Crystal record: CsP2BiSe6 (P21)

This crystal was built from KP2BiSe6 (P21) by replacing K by Cs.

Method
The geometry is from PBE (Quantum ESPRESSO, 45 Ry cutoff) under symmetry constraints. Single-point runs followed with the hybrid HSE06@PBE (GPAW) and r2SCAN (VASP). Values from the machine-learned potential PET-OMat-S follow a separate relaxation.

Computing times, on virtual CPUs of a shared server
Method | k-points | One run
PBE (Quantum ESPRESSO) | 3×3×2 | 3.8 min on 8 CPUs
r2SCAN (VASP) | 3×3×2 | not given
HSE06@PBE (GPAW) | 2×2×1 | not given
PET-OMat-S | n/a | under 1 s on 1 CPU
One run is the wall time to compute the 20-atom cell from scratch, at fixed geometry with those k-points, plus any analysis of its bands, orbitals and charges, which differs between methods.

Spin-orbit coupling is left out of the properties listed below, though the crystal holds Bi. The formation energy's elemental references include orthorhombic P.

Structure
Monoclinic, P21 (No. 4), with a = 7.224 Å, b = 7.848 Å, c = 11.372 Å, β = 95.8°
P 2a (0.323, 0.752, 0.1606), 2a (0.239, 0.976, 0.2727)
Cs 2a (0.261, 0.423, 0.4860)
Se 2a (0.655, 0.371, 0.0188), 2a (0.228, 0.902, 0.4543), 2a (0.094, 0.561, 0.1597), 2a (0.447, 0.174, 0.2447), 2a (0.405, 0.156, 0.7666), 2a (0.972, 0.063, 0.1730)
Bi 2a (0.212, 0.209, 0.0137)

Bi has 8 Se at 2.85 to 3.66 Å.

Stability
At 0 K, PET-OMat-S finds no imaginary vibration in a supercell of 80 atoms.

Properties
Band gap (eV): PBE gives 1.92, HSE06@PBE gives 2.75, r2SCAN gives 2.22
Formation energy (eV/atom): PBE gives −0.428, PET-OMat-S gives −0.424
Volume per atom (Å³): PBE gives 32.07, PET-OMat-S gives 32.17
Bulk modulus (GPa): PET-OMat-S gives 10

In PBE the gap is indirect; the valence edge is mainly Se p; the conduction edge is mainly Se p and Bi p. Local-orbital PBE+D4 in the program CP2K disagrees on the volume per atom, giving 29.23 Å³.